Crystal record: RbMgNiF6 (Imma)

The starting structure is Materials Project mp-1219590.

Method
VASP relaxed the atoms and the lattice in PBE+U, with PBE PAW potentials (F, Mg, Ni_pv, Rb_sv), a 520 eV cutoff, Gaussian smearing of 0.05 eV, U = 6.2 eV on Ni d and 4×4×4 k-points along the computed cell's own vectors. r2SCAN was run once at that geometry, with no U, from the same starting spins. The spins are collinear and spin–orbit coupling is left out, so no moment has an orbital part. An atom's moment is the part within a sphere round it, so the atoms' moments needn't add up to the cell's. In a test, such moments on V to Ni lay typically 0.2 to 0.4 μB from measured ordered moments. In a test, a search of spin orders like the one below ended with antiparallel spins for three in four known antiferromagnets, and with parallel ones for seven in eight ferromagnets.

Computing times, on virtual CPUs of a shared Intel Xeon server
Method | k-points | Work | Runs | Total CPU time
PBE+U (VASP) | 4×4×4 | 1 cell of 18 atoms, relaxed | 24 | 22 h
r2SCAN (VASP) | 4×4×4 | 1 cell of 18 atoms, fixed geometry | 1 | 87 min
A total includes any relaxation, mostly from another method's geometry, and further runs for band edges, spin states, other properties or references, whose cells and meshes can differ.

The PBE+U formation energy is against the pure elements, each relaxed by the same method but with no U on Ni. It includes the fitted corrections of Wang et al. (2021) that the Materials Project uses: −0.462 eV for each F and −2.541 eV for each Ni. In a test on known compounds, such values lay typically 0.05 eV per atom from measured enthalpies, and over 0.18 in one case of ten. It doesn't show whether the crystal is stable against other compounds.

Structure
The crystal is orthorhombic (Imma). Its 18-atom cell in fractional coordinates:
a, b, c = 7.26, 7.26, 7.26 Å; α, β, γ = 120.52°, 118.97°, 90.44°
F 0.8133 0.0633 0.75
F 0.4253 0.6753 0.75
F 0.8278 0.6882 0.7627
F 0.4256 0.0652 0.7373
F 0.8278 0.0652 0.1396
F 0.4256 0.6882 0.3604
F 0.1867 0.9367 0.25
F 0.5747 0.3247 0.25
F 0.1722 0.3118 0.2373
F 0.5744 0.9348 0.2627
F 0.1722 0.9348 0.8604
F 0.5744 0.3118 0.6396
Mg 0.5 0 0
Mg 0.5 0.5 0.5
Ni 0.5 0 0.5
Ni 0 0 0
Rb 0.8651 0.6151 0.25
Rb 0.1349 0.3849 0.75

Spin moments in μB, in the same order of atoms:
PBE+U: 0.00 0.00 −0.11 0.11 −0.11 0.11 0.00 0.00 −0.11 0.11 −0.11 0.11 0.00 0.00 2.33 −2.33 0.00 0.00
r2SCAN: 0.00 0.00 −0.13 0.13 −0.13 0.13 0.00 0.00 −0.13 0.13 −0.13 0.13 0.00 0.00 2.19 −2.19 0.00 0.00

Results
Property | Method and value
Net spin moment of the 18-atom cell | PBE+U gives 0.00 μB, r2SCAN gives 0.00 μB
Formation energy | PBE+U gives −2.867 eV/atom
Volume | PBE+U gives 15.08 Å³ per atom

In PBE+U the state given has antiparallel spins that cancel, and a gap at the computed k-points. Its spins started with sizes of 3 μB on Ni. The crystal was first relaxed from a start with parallel spins, and one other pattern of signs was then tried at that geometry. That lay 101 meV per atom of Ni below the first state, so it was relaxed in its turn and is the one given. The first had parallel spins, with a net moment of 6.00 μB for this cell. An order that wasn't tried may lie lower. The same was done from low starting moments on Ni, which ended 9 meV per atom higher, with up to 1.0 μB on Ni. The relaxation kept the symmetry of the atoms and their starting spins. Any distortions of under 0.02 Å were then averaged out.